Monoclinic Li2CrMnO4 from first principles

The starting structure is Materials Project mp-755443.

Method
VASP relaxed the atoms and the lattice in PBE+U, with PBE PAW potentials (Li_sv, O, Cr_pv, Mn_pv), a 520 eV cutoff, Gaussian smearing of 0.05 eV, U = 3.7 eV on Cr d, U = 3.9 eV on Mn d and 5×5×5 k-points along the computed cell's own vectors. r2SCAN was run once at that geometry, with no U, from the same starting spins. Its potential for Cr has the 3p shell in the core. The spins are collinear and spin–orbit coupling is left out, so no moment has an orbital part. An atom's moment is the part within a sphere round it, so the atoms' moments needn't add up to the cell's. In a test, such moments on V to Ni lay typically 0.2 to 0.4 μB from measured ordered moments. In a test, a search of spin orders like the one below ended with antiparallel spins for three in four known antiferromagnets, and with parallel ones for seven in eight ferromagnets.

Computing times, on virtual CPUs of a shared Intel Xeon server
Method | k-points | Work | Runs | Total CPU time
PBE+U (VASP) | 5×5×5 | 1 cell of 16 atoms, relaxed | 6 | 61 min
r2SCAN (VASP) | 5×5×5 | 1 cell of 16 atoms, fixed geometry | 1 | 21 min
A total includes any relaxation, mostly from another method's geometry, and further runs for band edges, spin states, other properties or references, whose cells and meshes can differ.

The PBE+U formation energy is against the pure elements, each relaxed by the same method but with no U on Cr or Mn. It includes the fitted corrections of Wang et al. (2021) that the Materials Project uses: −0.687 eV for each O, −1.999 eV for each Cr and −1.668 eV for each Mn. In a test on known compounds, such values lay typically 0.05 eV per atom from measured enthalpies, and over 0.18 in one case of ten. It doesn't show whether the crystal is stable against other compounds.

Results
Net spin moment of the 16-atom cell: PBE+U gives 0.00 μB, r2SCAN gives 0.00 μB
Formation energy: PBE+U gives −2.282 eV/atom
Volume: PBE+U gives 9.34 Å³ per atom

In PBE+U the state given has antiparallel spins that cancel, and a gap at the computed k-points. Its spins started with sizes of 4 μB on Cr and 5 μB on Mn. The crystal was first relaxed from a start with parallel spins, and two other patterns of signs were then tried at that geometry. The lower lay 34 meV per atom of Cr or Mn below the first state, so it was relaxed in its turn and is the one given. The first had parallel spins, with a net moment of 14.00 μB for this cell. An order that wasn't tried may lie lower. The relaxation kept the symmetry of the atoms and their starting spins. Any distortions of under 0.02 Å were then averaged out.

Structure
The crystal is monoclinic (C2/c). Its 16-atom cell in POSCAR format:
Li2CrMnO4
1.0
4.0942 -4.1447 0.0082
4.0942 4.1447 0.0082
-4.0323 0 4.395
Li O Cr Mn
4 8 2 2
Direct
0 0 0.5
0 0 0
0.5 0 0.5
0 0.5 0
0.2803 0.2596 0.035
0.7404 0.7197 0.465
0.2596 0.2803 0.535
0.7197 0.7404 0.965
0.763 0.2755 0.5129
0.7245 0.237 0.9871
0.2755 0.763 0.0129
0.237 0.7245 0.4871
0.5 0.5 0
0.5 0.5 0.5
0.5 0 0
0 0.5 0.5

Spin moments in μB, in the same order of atoms:
PBE+U: 0.00 0.00 0.00 0.00 0.02 −0.02 −0.02 0.02 −0.06 0.06 0.06 −0.06 2.90 −2.90 −3.84 3.84
r2SCAN: 0.00 0.00 0.00 0.00 0.00 0.00 0.00 0.00 −0.06 0.06 0.06 −0.06 2.81 −2.81 −3.71 3.71